Relaxed structures: Al2AsSb

One point defect at a time was put into Al2AsSb: Al vacancy (site 1 of 2); Sb-on-As antisite (site 2 of 2); Sb vacancy (site 1 of 2). The perfect cell has 24 atoms. Its lattice was held, and the atoms relaxed.

A neutral Al vacancy (site 1 of 2) in Al2AsSb (C222), 24-atom cell, spin-polarized, relaxed in PBEsol (VASP):
23
Lattice="5.9296 0 5.9243 -5.9296 0 5.9243 2.9648 -8.8577 0" pbc="T T T"
Al 1.596 -1.512 1.415
Al 1.311 -7.398 1.462
As -0.054 -5.881 2.899
Sb 3.005 -8.832 2.969
As 2.969 -2.912 2.975
Al 1.494 -4.449 4.24
Al -1.383 -7.374 4.467
Al -1.548 -1.465 4.499
Al 4.658 -7.457 4.559
Sb 5.784 -2.619 5.556
As 0.022 -8.84 5.941
Sb -3.038 -5.845 5.913
As 3.105 -0.111 5.91
Sb 2.954 -5.947 5.972
Sb 0.029 -3.02 5.97
Al 4.449 -4.301 7.432
Al 1.658 -1.453 7.38
Al 1.359 -7.497 7.534
Al -1.529 -4.438 7.599
As -0.018 -5.951 8.921
As 3.024 -2.885 8.875
Sb -0.05 -0.281 9.151
Al 1.456 -4.345 10.14

A neutral Sb-on-As antisite (site 2 of 2) in Al2AsSb (C222), 24-atom cell, relaxed in PBEsol (VASP):
24
Lattice="5.9296 0 5.9243 -5.9296 0 5.9243 2.9648 -8.8577 0" pbc="T T T"
Al 1.359 -7.382 1.436
Al 1.551 -1.561 1.533
As 0.007 -5.915 2.922
Sb 2.964 -8.852 2.962
As 2.973 -2.946 3.003
Al 1.499 -4.469 4.273
Al -1.423 -7.284 4.4
Al -1.541 -1.574 4.4
Al 4.578 -7.394 4.481
Al 4.316 -1.463 4.481
Sb 2.99 -5.878 5.922
Sb -2.991 -5.822 5.927
Sb 0.027 -3.036 5.927
Sb 5.904 -2.98 5.922
Sb -2.965 0 5.922
As 2.965 0 5.926
Al 1.605 -1.476 7.36
Al 1.413 -7.296 7.457
Al -1.482 -4.429 7.597
Al 4.447 -4.429 7.551
As 2.957 -2.942 8.846
As -0.008 -5.912 8.927
Sb 0 -0.006 8.886
Al 1.465 -4.389 10.197

A neutral Sb vacancy (site 1 of 2) in Al2AsSb (C222), 24-atom cell, relaxed in PBEsol (VASP):
23
Lattice="5.9296 0 5.9243 -5.9296 0 5.9243 2.9648 -8.8577 0" pbc="T T T"
Al 1.679 -1.454 1.353
Al 1.326 -7.297 1.555
Sb 0.058 -0.015 2.919
As 0.069 -5.77 3.12
As 2.859 -2.817 3.08
Al -1.191 -7.509 4.386
Al -1.256 -1.828 4.414
Al 4.484 -7.3 4.497
Al 4.376 -1.37 4.464
Al 1.064 -3.751 4.669
Sb 2.776 -5.666 5.842
As -2.733 -0.189 5.797
As 5.905 -8.78 5.943
Sb -2.89 -5.942 5.862
Sb 5.911 -3.001 5.937
Al 1.582 -1.74 7.07
Al 1.392 -7.416 7.284
Al 4.422 -4.519 7.588
Al -1.847 -4.683 7.947
Sb 0.1 -0.089 8.721
As 2.986 -2.938 8.824
As 0.037 -5.961 8.882
Al 1.506 -4.395 10.182
